Crystal record: HgScOSe (C2/m)

HgScOSe was modelled from HgBiOS (C2) by replacing S by Se, then replacing Bi by Sc.

Method
PBEsol: plane-wave DFT (our DFT code), gave the structure
HSE06: hybrid DFT (VASP), at the PBEsol geometry
MACE-MPA-0: machine-learned potential, relaxed for itself

Computing times, on virtual CPUs of a shared AMD EPYC server
Method | k-points | One run
PBEsol (our DFT code) | 7×7×2 | 23 s on 1 CPU
r2SCAN (our DFT code) | 7×7×2 | 23 s on 1 CPU
TM (VASP) | 7×7×2 | not given
r2SCAN0 (VASP) | 4×4×1 | not given
HSE06 (VASP) | 4×4×1 | not given
MACE-MPA-0 | n/a | under 1 s on 1 CPU
One run is the wall time to compute the 8-atom cell from scratch, at fixed geometry with those k-points, plus any analysis of its bands, orbitals and charges, which differs between methods.

A machine-learned potential finds that this structure, once disturbed, distorts and gains at least 60 meV per atom. Spin-orbit coupling is left out of the properties listed below, though the crystal holds Hg.

Structure
{"space_group": "C2/m (No. 12)", "abc_angstrom": [5.201, 5.121, 11.354], "angles": [90, 101.94, 90], "sites": [["O", "4g", 0, 0.2539, 0], ["Se", "4i", 0.1052, 0, 0.7587], ["Hg", "4i", 0.2999, 0, 0.4088], ["Sc", "4i", 0.2818, 0, 0.0897]]}

Sc has 4 O at 2.06 to 2.10 Å.

Properties
Property | Method and value
Band gap (eV) | PBEsol gives 0.62, HSE06 gives 1.42
Formation energy (eV/atom) | PBEsol gives −1.858, MACE-MPA-0 gives −1.844
Volume per atom (Å³) | PBEsol gives 18.49, MACE-MPA-0 gives 20.47
Bulk modulus (GPa) | PBEsol gives 49
Harmonic-mean electron mass (m_e) | PBEsol gives 0.975
Harmonic-mean hole mass (m_e) | PBEsol gives 0.55

In PBEsol the gap is indirect; the valence edge is mainly Se p; the conduction edge is mainly Hg s and Sc d. r2SCAN0 typically makes a semiconductor's gap 0.7 eV too wide. The hybrid r2SCAN0 in the program VASP disagrees on the band gap, giving 2.26 eV.

Stability
At 0 K, PBEsol finds a vibration that is very soft or unstable.